Computed properties of Ti3VMo4Pd4 (I4mm)

Ti3VMo4Pd4 was built from VMoPd (P4/nmm) by replacing 75% of the V by Ti in an ordered pattern.

How was it computed?
The geometry is from r2SCAN (our DFT code, 500 eV cutoff) under symmetry constraints. Values from the hybrid HSE06 (our DFT code) and PBEsol (our DFT code) follow a separate relaxation.

Computing times, on virtual CPUs of a shared AMD EPYC server
Method | k-points | One run
r2SCAN (our DFT code) | 7×7×7 | 2 min on 1 CPU
r2SCAN (VASP) | 7×7×7 | not given
PBEsol (our DFT code) | 7×7×7 | 74 s on 1 CPU
r2SCAN-L (VASP) | 7×7×7 | not given
r2SCAN+SOC (our DFT code) | 7×7×7 | 2 min on 4 CPUs
HSE06 (our DFT code) | 7×7×7 | 1.7 min on 12 CPUs
One run is the wall time to compute the 12-atom cell from scratch, at fixed geometry with those k-points, plus any analysis of its bands, orbitals and charges, which differs between methods.

HSE06 tends to make a metal's bands too wide and its moments too large, so a GGA is often nearer to measurement. The density of states is a broadened average over interpolated bands, and can be 20% or more from the value at the Fermi level itself.

Where are the atoms?
The crystal is tetragonal (I4mm). Its primitive cell in extended XYZ format, in Å:
12
Lattice="-3.1519 3.1519 0 -3.1519 -3.1519 0 3.1519 0 9.2112" pbc="T T T"
Ti -4.728 0 2.212
Ti -1.576 0 2.212
Ti 0 1.576 7.033
V 0 -1.576 6.935
Mo 1.576 0 5.373
Mo -1.576 0 5.373
Mo -3.152 -1.576 3.896
Mo -3.152 1.576 3.899
Pd 1.576 0 8.31
Pd -1.576 0 8.31
Pd -3.152 -1.576 0.845
Pd -3.152 1.576 0.87

What is known of its stability?
At 0 K, PBEsol finds no imaginary vibration at the zone centre, though the machine-learned potential SevenNet-0 finds it unstable, with imaginary vibration at the zone centre (down to 33i cm⁻¹). Its r2SCAN energy of mixing from VMoPd and TiMoPd in the P4/nmm structure is −3 meV/atom.

What does the calculation predict?
Property | r2SCAN | HSE06 | PBEsol
Formation energy (eV/atom) | −0.370 | −0.425 | −0.363
Volume per atom (Å³) | 15.25 | 15.13 | 14.92
Bulk modulus (GPa) | n/a | n/a | 207
Density of states within 0.4 eV of E_F (states/eV per atom) | 0.62 | 0.44 | 0.67
Shear modulus (GPa) | n/a | n/a | 83
Debye temperature from elasticity (K) | n/a | n/a | 406

It has no band gap in r2SCAN. It has none in HSE06 either.